Crystal record: Nb2W2S7Se (Pm)

The starting structure is that of WS2 (P6_3/mmc), with 1/2 of the W replaced by Nb and 1/8 of the S replaced by Se in one ordered arrangement.

How was it computed?
VASP relaxed the cell in PBE+D3(BJ), with PBE PAW potentials (S, Se, Nb_sv, W_sv), a 450 eV cutoff, Gaussian smearing of 0.1 eV.

Computing times, on virtual CPUs of a shared server
Method | k-points | One run
PBE+D3(BJ) (VASP) | 5×9×3 | 3.5 min on 2 CPUs
One run is the wall time to compute the 12-atom cell from scratch, at fixed geometry with those k-points, plus any analysis of its bands, orbitals and charges, which differs between methods.

The density of states is a broadened average over interpolated bands, and can be 20% or more from the value at the Fermi level itself. The orbitals' densities at the program's own Fermi level add up to more than the PBE+D3(BJ) density of states. Two such values in three are over 10% too low, and some by half. The formation energy's elemental references include the S8 molecule. The k-mesh alone can make changes of about 3% in the density of states, so its trend here is hardly resolved.

Where are the atoms?
The crystal is monoclinic, Pm (No. 6), with a = 5.624 Å, b = 3.242 Å, c = 12.040 Å, β = 90.3°. Its sites are S 1b (0.663, 1/2, 0.3789), 1a (0.831, 0, 0.8831), 1b (0.659, 1/2, 0.1172), 1a (0.829, 0, 0.6261), 1a (0.171, 0, 0.3758), 1b (0.342, 1/2, 0.8834), 1a (0.169, 0, 0.1202); Se 1b (0.337, 1/2, 0.6092); Nb 1a (0.828, 0, 0.2481), 1a (0.169, 0, 0.7551); W 1b (0.667, 1/2, 0.7545), 1b (0.336, 1/2, 0.2483).

What does the calculation predict?
Property | PBE+D3(BJ)
Formation energy (eV/atom) | −1.001
Volume per atom (Å³) | 18.30
Density of states within 0.4 eV of E_F (states/eV per atom) | 0.45

It has no band gap in PBE+D3(BJ), and the states at the Fermi level are mainly Nb d, W d and S p. The tight-binding model GFN1-xTB disagrees on the volume per atom, giving 16.77 Å³.